Crystal record: Sc2InTe (R-3m)

This crystal was derived from Sc2InS (R-3m) by replacing S by Te.

How was it computed?
Our DFT code relaxed the cell in r2SCAN, with our DFT code's soft PAW datasets, plane waves to 500 eV, Gaussian smearing of 0.1 eV. A copy was also relaxed with the hybrid HSE06 (our DFT code) and PBEsol (our DFT code).

Computing times, on virtual CPUs of a shared AMD EPYC server
Method | k-points | One run
r2SCAN (our DFT code) | 11×11×11 | 63 s on 1 CPU
PBEsol (our DFT code) | 11×11×11 | 55 s on 1 CPU
MN15-L (VASP) | 11×11×11 | not given
MS2 (GPAW) | 11×11×11 | not given
HSE06 (our DFT code) | 9×9×9 | 75 s on 8 CPUs
HSEsol (our DFT code) | 9×9×9 | 40 s on 8 CPUs
RPA@r2SCAN (VASP) | n/a | not given
One run is the wall time to compute the 4-atom cell from scratch, at fixed geometry with those k-points, plus any analysis of its bands, orbitals and charges, which differs between methods. The RPA's time for a cell covers about twenty starts of its program, on the primitive cell and several k-meshes, which count as one run.

A machine-learned potential finds that this structure, once disturbed, distorts and gains at least 5 meV per atom. HSE06 tends to make a metal's bands too wide and its moments too large, so a GGA is often nearer to measurement. The density of states is a broadened average over interpolated bands, and can be 20% or more from the value at the Fermi level itself.

Where are the atoms?
The crystal is trigonal (R-3m). Its primitive cell in JSON:
{"lattice_angstrom": [[3.4031, 1.9648, 0.0], [0.0, -3.9295, 0.0], [-1.1344, 1.9648, -7.5535]], "species": ["Te", "Sc", "Sc", "In"], "fractional": [[0.5, 0.0, 0.5], [0.7517, 0.5034, 0.2551], [0.2483, 0.4966, 0.7449], [0.0, 0.0, 0.0]]}

What does the calculation predict?
Formation energy (eV/atom): r2SCAN gives −0.839, HSE06 gives −0.814, PBEsol gives −0.740
Volume per atom (Å³): r2SCAN gives 25.25, HSE06 gives 25.01, PBEsol gives 24.25
Bulk modulus (GPa): r2SCAN gives 63, HSE06 gives 65, PBEsol gives 66
Density of states at E_F (states/eV per atom): r2SCAN gives 0.46, HSE06 gives 0.38, PBEsol gives 0.50
Shear modulus (GPa): r2SCAN gives 29, HSE06 gives 29, PBEsol gives 30

It has no band gap in r2SCAN, and the states at the Fermi level are mainly Sc d. It has none in HSE06 or HSEsol either.

What is known of its stability?
At 0 K, PBEsol finds no imaginary vibration at the zone centre, though the machine-learned potential MACE-MPA-0 finds it unstable, with imaginary vibration in a supercell of 16 atoms (down to 35i cm⁻¹). The RPA's numerical error is about 5 meV per atom in a crystal with a clear gap and 15 in one without, or at times three times that, so it doesn't resolve smaller differences. In RPA@r2SCAN (VASP), at the r2SCAN geometry, this crystal's formation energy from the elements is −0.746 eV/atom.